CaAgPtGe2 (I-4m2)

CaAgPtGe2 was derived from CaPdPtGe2 (I-4m2) by replacing Pd by Ag.

Method
PBEsol: plane-wave DFT (our DFT code), gave the structure
PET-OMAD-S: machine-learned potential, relaxed for itself

Computing times, on virtual CPUs of a shared AMD EPYC server
Method | k-points | One run
PBEsol (our DFT code) | 8×8×8 | 23 s on 1 CPU
r2SCAN (our DFT code) | 8×8×8 | 46 s on 1 CPU
MS-PBEl (VASP) | 8×8×8 | not given
HSE12s+SOC (our DFT code) | 7×7×7 | 2.7 min on 12 CPUs
HSE06 (our DFT code) | 7×7×7 | 47 s on 4 CPUs
PET-OMAD-S | n/a | under 1 s on 1 CPU
One run is the wall time to compute the 5-atom cell from scratch, at fixed geometry with those k-points, plus any analysis of its bands, orbitals and charges, which differs between methods.

The plasma energy is the unscreened one, from the bands' slopes on the Fermi surface, which was sampled on a fine grid of its own, and not on the k-mesh. It is not the plasmon's energy, which is shifted by transitions between bands. Among metals that have been measured, Drude fits to optical data mostly come within 10% of such values for simple and noble metals. They are up to about 40% lower for transition metals and their compounds, and lower still for strongly correlated ones. The mean over directions is a root mean square. Spin-orbit coupling can matter with Pt: in tests on metals with 5d elements, it lowered the plasma energy by 5% typically and 17% at most. The resistivity is only the part that phonons cause in a perfect, ordered crystal, by the Boltzmann equation with harmonic phonons and no thermal expansion. In tests, half of 74 compounds measured 1.1 to 2 times r2SCAN's value, or 1.2 to 2.1 times PBEsol's, in part from their defects. A quarter measured more, carbides often several times as much, and a few about a third less than was computed. Spin-orbit coupling is left out, and can matter with Pt: in tests with Ta, W, Re, Ir and Pt, leaving it out put the resistivity 4 to 36% low. The mean over directions is the inverse of the mean conductivity, and is near a polycrystal's value.

Structure
The crystal is tetragonal (I-4m2). Its primitive cell in POSCAR format:
CaAgPtGe2
1.0
0 -4.3334 0
-4.3334 0 0
2.1667 -2.1667 -5.1056
Ca Ge Ag Pt
1 2 1 1
Direct
0 0 0
0.3793 0.6207 0.2415
0.6207 0.3793 0.7585
0.25 0.25 0.5
0.75 0.75 0.5

Stability
At 0 K, PBEsol finds no imaginary vibration in a supercell of 135 atoms.

Properties
Method | Formation energy (eV/atom) | Volume per atom (Å³) | Resistivity from phonons at 300 K (mean over directions), in μΩ cm | Drude plasma energy (mean over directions), in eV
PBEsol | −0.531 | 19.17 | 29.7 | 5.32
PET-OMAD-S | −0.534 | 19.01 | n/a | n/a

It has no band gap in PBEsol. It has none in HSE12s+SOC or HSE06 either. Local-orbital BLYP in the program SIESTA disagrees on the volume per atom, giving 21.45 Å³.